Relaxed structures: TiNbCSi

Hydrostatic pressure was applied to TiNbCSi. The atoms and the lattice relaxed at each pressure.

TiNbCSi (R3m), unstable to distortion according to a learned potential, relaxed in PBE (VASP):
{"group": "R3m", "cell": {"a": 3.082, "c": 19.946}, "sites": [["C", "3a", 0, 0, 0.247], ["Nb", "3a", 0, 0, 0.9776], ["Si", "3a", 0, 0, 0.7514], ["Ti", "3a", 0, 0, 0.524]]}

TiNbCSi (R3m), at 2.5 GPa, relaxed in PBE (VASP):
{"group": "R3m", "cell": {"a": 3.067, "c": 19.858}, "sites": [["C", "3a", 0, 0, 0.2469], ["Nb", "3a", 0, 0, 0.9779], ["Si", "3a", 0, 0, 0.7516], ["Ti", "3a", 0, 0, 0.5236]]}

TiNbCSi (R3m), at 5 GPa, relaxed in PBE (VASP):
{"group": "R3m", "cell": {"a": 3.053, "c": 19.776}, "sites": [["C", "3a", 0, 0, 0.2468], ["Nb", "3a", 0, 0, 0.9781], ["Si", "3a", 0, 0, 0.7517], ["Ti", "3a", 0, 0, 0.5233]]}

TiNbCSi (R3m), at 10 GPa, relaxed in PBE (VASP):
{"group": "R3m", "cell": {"a": 3.027, "c": 19.627}, "sites": [["C", "3a", 0, 0, 0.2467], ["Nb", "3a", 0, 0, 0.9786], ["Si", "3a", 0, 0, 0.7519], ["Ti", "3a", 0, 0, 0.5228]]}
